Relaxed structures: La2CrRu3P4

In La2CrRu3P4, every Ru atom was replaced by Cu or Pt. Each began in the structure of La2CrRu3P4, and the atoms and the lattice relaxed within its symmetry.

La2CrRu3P4 (P-4m2), spin-polarized, relaxed in PBEsol (VASP):
{"group": "P-4m2", "cell": {"a": 4.153, "c": 9.558}, "sites": [["Cr", "1a", 0, 0, 0], ["La", "2g", 0, 0.5, 0.2598], ["P", "1c", 0.5, 0.5, 0.5], ["P", "1d", 0, 0, 0.5], ["P", "2g", 0, 0.5, 0.8718], ["Ru", "1b", 0.5, 0.5, 0], ["Ru", "2g", 0, 0.5, 0.615]]}

La2CrRu3P4 (P-4m2), spin-polarized, relaxed in WC (GPAW):
{"group": "P-4m2", "cell": {"a": 4.167, "c": 9.58}, "sites": [["Cr", "1a", 0, 0, 0], ["La", "2g", 0, 0.5, 0.2599], ["P", "1c", 0.5, 0.5, 0.5], ["P", "1d", 0, 0, 0.5], ["P", "2g", 0, 0.5, 0.8715], ["Ru", "1b", 0.5, 0.5, 0], ["Ru", "2g", 0, 0.5, 0.6147]]}

La2CrRu3P4 (P-4m2), spin-polarized, relaxed in MS1 (VASP) (doubtful):
{"group": "P-4m2", "cell": {"a": 4.187, "c": 9.684}, "sites": [["Cr", "1a", 0, 0, 0], ["La", "2g", 0, 0.5, 0.263], ["P", "1c", 0.5, 0.5, 0.5], ["P", "1d", 0, 0, 0.5], ["P", "2g", 0, 0.5, 0.8664], ["Ru", "1b", 0.5, 0.5, 0], ["Ru", "2g", 0, 0.5, 0.6127]]}

La2CrCu3P4 (P-4m2), spin-polarized, relaxed in PBEsol (VASP):
{"group": "P-4m2", "cell": {"a": 4.172, "c": 9.446}, "sites": [["Cr", "1a", 0, 0, 0], ["Cu", "1b", 0.5, 0.5, 0], ["Cu", "2g", 0, 0.5, 0.6168], ["La", "2g", 0, 0.5, 0.261], ["P", "1c", 0.5, 0.5, 0.5], ["P", "1d", 0, 0, 0.5], ["P", "2g", 0, 0.5, 0.8659]]}

La2CrCu3P4 (P-4m2), spin-polarized, relaxed in WC (GPAW):
{"group": "P-4m2", "cell": {"a": 4.189, "c": 9.47}, "sites": [["Cr", "1a", 0, 0, 0], ["Cu", "1b", 0.5, 0.5, 0], ["Cu", "2g", 0, 0.5, 0.6169], ["La", "2g", 0, 0.5, 0.2612], ["P", "1c", 0.5, 0.5, 0.5], ["P", "1d", 0, 0, 0.5], ["P", "2g", 0, 0.5, 0.8659]]}

La2CrCu3P4 (P-4m2), spin-polarized, relaxed in MS1 (VASP):
{"group": "P-4m2", "cell": {"a": 4.25, "c": 9.44}, "sites": [["Cr", "1a", 0, 0, 0], ["Cu", "1b", 0.5, 0.5, 0], ["Cu", "2g", 0, 0.5, 0.6123], ["La", "2g", 0, 0.5, 0.2644], ["P", "1c", 0.5, 0.5, 0.5], ["P", "1d", 0, 0, 0.5], ["P", "2g", 0, 0.5, 0.8626]]}
